Relaxed structures: V5Zn

In V5Zn, a fraction x of the V atoms was replaced by Nb. Every composition used one cell of 6 atoms with 5 of these sites, and the atoms and the lattice relaxed.

V5Zn (Cmmm), relaxed in HSE03:
{"group": "Cmmm", "cell": {"a": 4.384, "b": 11.984, "c": 3.032}, "sites": [["V", "2a", 0, 0, 0], ["V", "4i", 0, 0.3191, 0], ["V", "4j", 0, 0.1642, 0.5], ["Zn", "2c", 0, 0.5, 0.5]]}

Nb2V3Zn (Amm2), relaxed in PBEsol:
{"group": "Amm2", "cell": {"a": 3.159, "b": 4.402, "c": 12.64}, "sites": [["Nb", "2a", 0, 0, 0.6733], ["Nb", "2a", 0, 0, 0.9987], ["V", "2a", 0, 0, 0.3258], ["V", "2b", 0.5, 0, 0.1728], ["V", "2b", 0.5, 0, 0.8381], ["Zn", "2b", 0.5, 0, 0.4913]]}

Nb2V3Zn (Amm2), relaxed in HSE06:
{"group": "Amm2", "cell": {"a": 3.139, "b": 4.591, "c": 12.533}, "sites": [["Nb", "2a", 0, 0, 0.6785], ["Nb", "2a", 0, 0, 0.9992], ["V", "2a", 0, 0, 0.3198], ["V", "2b", 0.5, 0, 0.1748], ["V", "2b", 0.5, 0, 0.8357], ["Zn", "2b", 0.5, 0, 0.492]]}

Nb3V2Zn (Cmmm), relaxed in PBEsol:
{"group": "Cmmm", "cell": {"a": 4.331, "b": 13.049, "c": 3.262}, "sites": [["Nb", "2a", 0, 0, 0], ["Nb", "4i", 0, 0.3311, 0], ["V", "4j", 0, 0.1634, 0.5], ["Zn", "2c", 0, 0.5, 0.5]]}

Nb3V2Zn (Cmmm), relaxed in HSE06 (doubtful: it relaxed to a cell whose proportions differ from the given one's by over 8%):
{"group": "Cmmm", "cell": {"a": 4.661, "b": 12.758, "c": 3.204}, "sites": [["Nb", "2a", 0, 0, 0], ["Nb", "4i", 0, 0.3225, 0], ["V", "4j", 0, 0.1662, 0.5], ["Zn", "2c", 0, 0.5, 0.5]]}

Nb3V2Zn (Cmmm), relaxed in HSE03 (doubtful: it relaxed to a cell whose proportions differ from the given one's by over 8%):
{"group": "Cmmm", "cell": {"a": 4.647, "b": 12.805, "c": 3.202}, "sites": [["Nb", "2a", 0, 0, 0], ["Nb", "4i", 0, 0.3229, 0], ["V", "4j", 0, 0.166, 0.5], ["Zn", "2c", 0, 0.5, 0.5]]}

Nb4VZn (Amm2), relaxed in PBEsol:
{"group": "Amm2", "cell": {"a": 3.33, "b": 4.405, "c": 13.211}, "sites": [["Nb", "2a", 0, 0, 0.3338], ["Nb", "2a", 0, 0, 0.6706], ["Nb", "2a", 0, 0, 0.9935], ["Nb", "2b", 0.5, 0, 0.1628], ["V", "2b", 0.5, 0, 0.8385], ["Zn", "2b", 0.5, 0, 0.5008]]}

Nb4VZn (Amm2), relaxed in HSE06:
{"group": "Amm2", "cell": {"a": 3.335, "b": 4.484, "c": 13.231}, "sites": [["Nb", "2a", 0, 0, 0.3317], ["Nb", "2a", 0, 0, 0.674], ["Nb", "2a", 0, 0, 0.9921], ["Nb", "2b", 0.5, 0, 0.1624], ["V", "2b", 0.5, 0, 0.8391], ["Zn", "2b", 0.5, 0, 0.5007]]}

Nb5Zn (Cmmm), relaxed in PBEsol:
{"group": "Cmmm", "cell": {"a": 4.464, "b": 13.397, "c": 3.392}, "sites": [["Nb", "2a", 0, 0, 0], ["Nb", "4i", 0, 0.332, 0], ["Nb", "4j", 0, 0.1612, 0.5], ["Zn", "2c", 0, 0.5, 0.5]]}

Nb5Zn (Cmmm), relaxed in HSE06:
{"group": "Cmmm", "cell": {"a": 4.506, "b": 13.435, "c": 3.42}, "sites": [["Nb", "2a", 0, 0, 0], ["Nb", "4i", 0, 0.331, 0], ["Nb", "4j", 0, 0.1607, 0.5], ["Zn", "2c", 0, 0.5, 0.5]]}

Nb5Zn (Cmmm), relaxed in HSE03:
{"group": "Cmmm", "cell": {"a": 4.509, "b": 13.453, "c": 3.42}, "sites": [["Nb", "2a", 0, 0, 0], ["Nb", "4i", 0, 0.3311, 0], ["Nb", "4j", 0, 0.1608, 0.5], ["Zn", "2c", 0, 0.5, 0.5]]}
